Crystal record: Co4NiSi10 (I4/m)

The starting structure is that of CoSi2 (Fm-3m), with 1/5 of the Co replaced by Ni in one ordered arrangement.

We optimised the atoms and lattice with plane-wave PBEsol in VASP, keeping the symmetry. For comparison we relaxed it with the machine-learned potential PET-OMat-S.

Computing times, on virtual CPUs of a shared server
Method | k-points | One run
PBEsol (VASP) | 7×7×7 | 4.6 min on 2 CPUs
PET-OMat-S | n/a | under 1 s on 1 CPU
One run is the wall time to compute the 15-atom cell from scratch, at fixed geometry with those k-points, plus any analysis of its bands, orbitals and charges, which differs between methods.

The density of states is a broadened average over interpolated bands, and can be 20% or more from the value at the Fermi level itself. The properties listed below are for a state with no moment on Co or Ni.

Property | PBEsol | PET-OMat-S
Formation energy (eV/atom) | −0.580 | −0.446
Volume per atom (Å³) | 12.55 | 12.83
Bulk modulus (GPa) | n/a | 163
Density of states within 0.4 eV of E_F (states/eV per atom) | 0.28 | n/a

It has no band gap in PBEsol, and the states at the Fermi level are mainly Co d and Si p. The tight-binding model GFN1-xTB disagrees on the volume per atom, giving 13.83 Å³.

At 0 K, PET-OMat-S finds no imaginary vibration at the zone centre.

The crystal is tetragonal (I4/m). Its primitive cell in extended XYZ format, in Å:
15
Lattice="-4.2033 4.2033 -2.6633 4.2033 -4.2033 -2.6633 -4.2033 -4.2033 2.6633" pbc="T T T"
Si 0 -4.203 -1.332
Si -5.049 -2.503 1.34
Si 0.846 -1.7 -4.004
Si -4.203 0 -1.332
Si -2.503 -3.357 1.34
Si 0.846 -1.7 -1.323
Si -1.7 -0.846 -1.323
Si -2.503 -3.357 -1.34
Si -5.049 -2.503 -1.34
Si -1.7 -0.846 -4.004
Co -3.363 -1.687 -2.663
Co 1.687 -3.363 -2.663
Co -5.89 -0.841 0
Co -0.841 -2.516 0
Ni 0 0 -2.663